Trigonal Ba7FePt2O12 from first principles

The starting structure is that of Ca7CuPt2O12 (C2), with Cu replaced by Fe, and Ca replaced by Ba.

VASP relaxed the atoms and the lattice in PBE+U, with PBE PAW potentials (O, Fe_pv, Ba_sv_GW, Pt), a 520 eV cutoff, Gaussian smearing of 0.05 eV, U = 5.3 eV on Fe d and 3×3×3 k-points along the computed cell's own vectors. r2SCAN was run once at that geometry, with no U, from the same starting spins. The spins are collinear and spin–orbit coupling is left out, so no moment has an orbital part. An atom's moment is the part within a sphere round it, so the atoms' moments needn't add up to the cell's. In a test, such moments on V to Ni lay typically 0.2 to 0.4 μB from measured ordered moments.

Computing times, on virtual CPUs of a shared server
Method | k-points | Work | Runs | Total CPU time
PBE+U (VASP) | 3×3×3 | 1 cell of 22 atoms, relaxed | 2 | 28 min
r2SCAN (VASP) | 3×3×3 | 1 cell of 22 atoms, fixed geometry | 1 | 28 min
A total includes any relaxation, mostly from another method's geometry, and further runs for band edges, spin states, other properties or references, whose cells and meshes can differ.

The PBE+U formation energy is against the pure elements, each relaxed by the same method but with no U on Fe. It includes the fitted corrections of Wang et al. (2021) that the Materials Project uses: −0.687 eV for each O and −2.256 eV for each Fe. In a test on known compounds, such values lay typically 0.05 eV per atom from measured enthalpies, and over 0.18 in one case of ten. It doesn't show whether the crystal is stable against other compounds.

Property | Method and value
Net spin moment of the 22-atom cell | PBE+U gives 4.00 μB, r2SCAN gives 4.00 μB
Formation energy | PBE+U gives −2.408 eV/atom
Volume | PBE+U gives 16.91 Å³ per atom

In PBE+U the state given has parallel spins, and a gap at the computed k-points. Its spins started with sizes of 5 μB on Fe. The crystal was relaxed from a start with parallel spins. No other order was tried, so the true one is left open. The relaxation kept the symmetry of the atoms and their starting spins. Any distortions of under 0.02 Å were then averaged out. The crystal started in the space group C2 and ended in R32.

The crystal is trigonal (R32). Its 22-atom cell in extended XYZ format, in Å:
22
Lattice="5.0338 -5.14 -0.0297 5.0338 5.14 -0.0297 -0.172 0 7.1923" pbc="T T T"
O 7.115 -1.909 3.322
O 5.802 1.563 2.225
O 2.78 -1.909 3.811
O 7.348 1.87 7.034
O 2.548 1.87 0.098
O 4.404 -1.639 1.559
O 1.133 0.962 4.667
O 4.094 1.563 4.908
O 5.492 -1.639 5.574
O 1.471 -0.879 1.279
O 8.424 -0.879 5.854
O 8.762 0.962 2.466
Fe 4.948 -2.576 3.566
Ba 5.034 -3.967 -0.03
Ba 6.76 0.69 4.529
Ba 3.087 -0.738 6.148
Ba 4.948 4.029 3.566
Ba 3.135 0.69 2.604
Ba 5.034 2.564 -0.03
Ba 6.809 -0.738 0.985
Pt 7.318 -2.576 5.275
Pt 2.577 -2.576 1.858

Spin moments in μB, in the same order of atoms:
PBE+U: 0.02 0.00 0.02 0.00 0.00 0.02 0.02 0.00 0.02 0.00 0.00 0.02 3.74 0.00 0.00 0.00 0.00 0.00 0.00 0.00 0.00 0.00
r2SCAN: 0.04 0.00 0.04 0.00 0.00 0.04 0.04 0.00 0.04 0.00 0.00 0.04 3.62 0.00 0.00 0.00 0.00 0.00 0.00 0.00 0.00 0.00